Y2CuInC (P4/mmm)

This crystal was derived from Y2FeInC (P4/mmm) by replacing Fe by Cu.

We optimised the atoms and lattice with plane-wave r2SCAN in our DFT code, keeping the symmetry. We then ran LDA+SOC (VASP) on the result. For comparison we relaxed it with the hybrid HSE06 (our DFT code) and PBEsol (our DFT code).

Computing times, on virtual CPUs of a shared AMD EPYC server
Method | k-points | One run
r2SCAN (our DFT code) | 7×7×10 | 26 s on 1 CPU
r2SCAN (GPAW) | 7×7×10 | not given
PBEsol (our DFT code) | 7×7×10 | 22 s on 1 CPU
LDA+SOC (VASP) | 7×7×10 | not given
HSE06 (our DFT code) | 6×6×8 | 64 s on 2 CPUs
One run is the wall time to compute the 5-atom cell from scratch, at fixed geometry with those k-points, plus any analysis of its bands, orbitals and charges, which differs between methods.

r2SCAN: This metal's shear constants change too much with the k-mesh or smearing to give. The formation energy's elemental references include diamond-cubic C. HSE06 tends to make a metal's bands too wide and its moments too large, so a GGA is often nearer to measurement. The density of states is a broadened average over interpolated bands, and can be 20% or more from the value at the Fermi level itself.

Property | Method and value
Formation energy (eV/atom) | r2SCAN gives −0.357, HSE06 gives −0.277, PBEsol gives −0.280
Volume per atom (Å³) | r2SCAN gives 19.81, HSE06 gives 19.96, PBEsol gives 19.16
Bulk modulus (GPa) | r2SCAN gives 92, HSE06 gives 89, PBEsol gives 96
Density of states at E_F (states/eV per atom) | r2SCAN gives 0.66, HSE06 gives 0.51, PBEsol gives 0.77, LDA+SOC gives 0.77
Shear modulus (GPa) | HSE06 gives 44
Debye temperature from elasticity (K) | HSE06 gives 327
Highest phonon at Γ (cm⁻¹) | HSE06 gives 607, PBEsol gives 648

It has no band gap in r2SCAN. It has none in HSE06 either.

At 0 K, PBEsol finds no imaginary vibration at the zone centre, though the machine-learned potential MACE-MPA-0 finds a vibration that is very soft or unstable.

data_Y2CuInC
_symmetry_space_group_name_H-M 'P4/mmm'
_symmetry_Int_Tables_number 123
_cell_length_a 5.049
_cell_length_b 5.049
_cell_length_c 3.886
_cell_angle_alpha 90
_cell_angle_beta 90
_cell_angle_gamma 90
loop_
_atom_site_label
_atom_site_fract_x
_atom_site_fract_y
_atom_site_fract_z
C1 0 0 0.5
Cu1 0 0 0
Y1 0 0.5 0.5
In1 0.5 0.5 0